Computed properties of Mg2ZrTiO6 (I4/m)

This crystal was derived from Sr2ZrTiO6 (I4/m; itself made from SrTiO3 by substitution) by replacing Sr by Mg.

PBE: plane-wave DFT (VASP), gave the structure
HSE06: hybrid DFT (our DFT code), at the PBE geometry
MACE-MPA-0: machine-learned potential, relaxed for itself

Computing times, on virtual CPUs of a shared Intel Xeon (Granite Rapids) server
Method | k-points | One run
PBE (VASP) | 6×6×6 | not given
r2SCAN+rVV10 (our DFT code) | 6×6×6 | 37 s on 1 CPU
HSE06 (our DFT code) | 3×3×3 | 42 s on 1 CPU
MACE-MPA-0 | n/a | under 1 s on 1 CPU
One run is the wall time to compute the 10-atom cell from scratch, at fixed geometry with those k-points, plus any analysis of its bands, orbitals and charges, which differs between methods.

A machine-learned potential finds that this structure, once disturbed, distorts and gains at least 261 meV per atom.

The crystal is tetragonal (I4/m). Its primitive cell in JSON:
{"lattice_angstrom": [[-2.737, 2.737, 3.8848], [2.737, -2.737, 3.8848], [2.737, 2.737, -3.8848]], "species": ["O", "O", "O", "O", "O", "O", "Ti", "Mg", "Mg", "Zr"], "fractional": [[0.8443, 0.3294, 0.1737], [0.3294, 0.1557, 0.4852], [0.6706, 0.8443, 0.5148], [0.1557, 0.6706, 0.8263], [0.7583, 0.7583, 0.0], [0.2417, 0.2417, 0.0], [0.0, 0.0, 0.0], [0.75, 0.25, 0.5], [0.25, 0.75, 0.5], [0.5, 0.5, 0.0]]}

At 0 K, PBE in our DFT code finds it unstable, with imaginary vibration at the zone centre (down to 263i cm⁻¹).

Method | Band gap (eV) | Formation energy (eV/atom) | Volume per atom (Å³) | Harmonic-mean electron mass (m_e)
PBE | 2.52 | −2.747 | 11.64 | 0.354
HSE06 | 4.01 | n/a | n/a | n/a
MACE-MPA-0 | n/a | −2.833 | 11.81 | n/a

In PBE the gap is direct; the valence edge is mainly O p; the conduction edge is mainly Mg s and O s. r2SCAN+rVV10 in our DFT code disagrees on the harmonic-mean electron mass, giving 0.958 m_e.